Crystal record: TiYSc2O6 (P4/mmm)

TiYSc2O6 was built from LaYSc2O6 (P4/mmm; itself made from LaAlO3 by substitution) by replacing La by Ti.

Structure relaxed by PBEsol in the program VASP. Relaxed separately: the machine-learned potential MACE-MPA-0.

Computing times, on virtual CPUs of a shared server
Method | k-points | One run
PBEsol (VASP) | 8×8×4 | 5.6 min on 2 CPUs
MACE-MPA-0 | n/a | under 1 s on 1 CPU
One run is the wall time to compute the 10-atom cell from scratch, at fixed geometry with those k-points, plus any analysis of its bands, orbitals and charges, which differs between methods.

A machine-learned potential finds that this structure, once disturbed, distorts and gains at least 717 meV per atom. The density of states is a broadened average over interpolated bands, and can be 20% or more from the value at the Fermi level itself. PBEsol often misses the gap of magnetic compounds like this one. Bulk TiYSc2O6 was computed with parallel spins. At its relaxed geometry under PBEsol, one antiparallel start ends about 55 meV per magnetic atom higher, and no other order was tried.

The crystal is tetragonal (P4/mmm). Its primitive cell in extended XYZ format, in Å:
10
Lattice="3.9572 0 0 0 3.9572 0 0 0 7.916" pbc="T T T"
O 1.979 0 5.966
O 0 1.979 5.966
O 0 0 0
O 1.979 0 1.95
O 0 1.979 1.95
O 0 0 3.958
Sc 0 0 5.921
Sc 0 0 1.995
Y 1.979 1.979 0
Ti 1.979 1.979 3.958

At 0 K, MACE-MPA-0 finds it unstable, with imaginary vibration at the zone centre (down to 324i cm⁻¹).

Formation energy (eV/atom): PBEsol gives −2.616, MACE-MPA-0 gives −2.692
Spin moment per atom (μB): PBEsol gives 0.10
Volume per atom (Å³): PBEsol gives 12.40, MACE-MPA-0 gives 12.84
Density of states at E_F (states/eV per atom): PBEsol gives 0.40

It has no band gap in PBEsol, and the states at the Fermi level are mainly Ti d. Local-orbital PBE in the program CP2K has no result, as it didn't converge within the allowed steps.